Tetragonal MnGa2O4 from first principles

MnGa2O4 was built from MnGa2S4 (I-4) by replacing S by O.

We optimised the atoms and lattice with plane-wave HSE06 in our DFT code, keeping the symmetry. We then ran AM05 (Quantum ESPRESSO) on the result. For comparison we relaxed it with r2SCAN (our DFT code) and PBEsol (our DFT code).

Computing times, on virtual CPUs of a shared AMD EPYC server
Method | k-points | One run
HSE06 (our DFT code) | 3×3×3 | 47 s on 1 CPU
PBEsol (our DFT code) | 6×6×6 | 32 s on 1 CPU
r2SCAN (our DFT code) | 6×6×6 | 88 s on 1 CPU
AM05 (Quantum ESPRESSO) | 6×6×6 | not given
mBJ (VASP) | 6×6×6 | not given
PBEsol+DMFT (w2dynamics) | 8×8×8 | not given
One run is the wall time to compute the 7-atom cell from scratch, at fixed geometry with those k-points, plus any analysis of its bands, orbitals and charges, which differs between methods. Semilocal runs correct the energies, forces and stresses of HSE06 (our DFT code) for a coarse k-mesh, and a single run's time leaves them out. DMFT's k-points and times are for primitive cells, which can have fewer atoms, and one run covers its bands and all the iterations of its loop.

The formation energy's elemental references include antiferromagnetic fcc Mn. The HSE06 k-mesh is coarse, which can put its gap about 0.05 eV off. Bulk MnGa2O4 was computed with parallel spins. At its relaxed geometry under PBEsol, the lower of two antiparallel starts ends within 15 meV per magnetic atom, so the true order is left open.

{"space_group": "I-4 (No. 82)", "abc_angstrom": [4.746, 4.746, 8.493], "angles": [90, 90, 90], "sites": [["O", "8g", 0.3045, 0.234, 0.1162], ["Mn", "2a", 0, 0, 0], ["Ga", "2b", 0, 0, 0.5], ["Ga", "2d", 0.5, 0, 0.25]]}

Mn has 4 O at 2.07 Å; Ga has 4 O at 1.84 to 1.85 Å.

Property | HSE06 | r2SCAN | PBEsol | AM05
Band gap (eV) | 2.74 | 1.13 | 0.27 | 0.56
Formation energy (eV/atom) | −1.904 | −1.965 | −1.660 | n/a
Spin moment per atom (μB) | 0.71 | 0.71 | 0.71 | 0.71
Volume per atom (Å³) | 13.66 | 13.49 | 13.39 | n/a
Bulk modulus (GPa) | n/a | n/a | 90 | n/a
Harmonic-mean electron mass (m_e) | n/a | 0.302 | n/a | n/a
Shear modulus (GPa) | n/a | n/a | 28 | n/a

Dynamical mean-field theory (PBEsol+DMFT in w2dynamics; U = 6.8 eV and J = 0.76 eV on Mn d; a static U of 8 eV on O p) describes the paramagnet at 600 K. Such results depend on U and J, and a gap is typically 0.6 eV off. The paramagnet is an insulator, whose gap is set by a wide band with few states. It has a gap of about 3.1 eV and unscreened d moments of up to 4.8 μB.

A sample of this composition has been made, with a cell that fits Fd-3m (Casado et al., 1982).

At 0 K, HSE06 finds no imaginary vibration at the zone centre.